Crystal record: Ta12Ga3Ge (Fm-3)

This crystal was built from V3Ge (Pm-3n) by replacing V by Ta, then replacing 75% of the Ge by Ga in an ordered pattern.

VASP relaxed the cell in PBE, with PBE PAW potentials (Ga_d, Ge_d, Ta_pv), a 500 eV cutoff, Gaussian smearing of 0.1 eV. A copy was also relaxed with the machine-learned potential MACE-MPA-0.

Computing times, on virtual CPUs of a shared server
Method | k-points | One run
PBE (VASP) | 6×6×6 | 3.2 min on 8 CPUs
MACE-MPA-0 | n/a | 1 s on 1 CPU
One run is the wall time to compute the 16-atom cell from scratch, at fixed geometry with those k-points, plus any analysis of its bands, orbitals and charges, which differs between methods.

The density of states is a broadened average over interpolated bands, and can be 20% or more from the value at the Fermi level itself.

data_Ta12Ga3Ge
_symmetry_space_group_name_H-M 'Fm-3'
_symmetry_Int_Tables_number 202
_cell_length_a 10.381
_cell_length_b 10.381
_cell_length_c 10.381
_cell_angle_alpha 90
_cell_angle_beta 90
_cell_angle_gamma 90
loop_
_atom_site_label
_atom_site_fract_x
_atom_site_fract_y
_atom_site_fract_z
Ta1 0 0.2485 0.1249
Ga1 0 0 0.5
Ge1 0 0 0
Ga2 0.25 0.25 0.25

Formation energy (eV/atom): PBE gives −0.090, MACE-MPA-0 gives −0.159
Volume per atom (Å³): PBE gives 17.48, MACE-MPA-0 gives 16.67
Bulk modulus (GPa): MACE-MPA-0 gives 122
Density of states within 0.4 eV of E_F (states/eV per atom): PBE gives 1.14

It has no band gap in PBE, and the states at the Fermi level are mainly Ta d.

At 0 K, MACE-MPA-0 finds it unstable, with imaginary vibration at the zone centre (down to 26i cm⁻¹).